Relaxed structures: HfN

In HfN, a fraction x of the Hf atoms was replaced by Sc. Every composition used one cell of 8 atoms with 4 of these sites, and the atoms and the lattice relaxed.

Hf3ScN4 (Pm-3m), relaxed in PBE:
{"group": "Pm-3m", "cell": {"a": 4.534}, "sites": [["Hf", "3c", 0, 0.5, 0.5], ["N", "1b", 0.5, 0.5, 0.5], ["N", "3d", 0, 0, 0.5], ["Sc", "1a", 0, 0, 0]]}

HfScN2 (P4/mmm), relaxed in PBE:
{"group": "P4/mmm", "cell": {"a": 3.201, "c": 4.512}, "sites": [["Hf", "1d", 0.5, 0.5, 0.5], ["N", "1b", 0, 0, 0.5], ["N", "1c", 0.5, 0.5, 0], ["Sc", "1a", 0, 0, 0]]}

HfSc3N4 (Pm-3m), relaxed in PBE:
{"group": "Pm-3m", "cell": {"a": 4.512}, "sites": [["Hf", "1b", 0.5, 0.5, 0.5], ["N", "1a", 0, 0, 0], ["N", "3c", 0, 0.5, 0.5], ["Sc", "3d", 0, 0, 0.5]]}
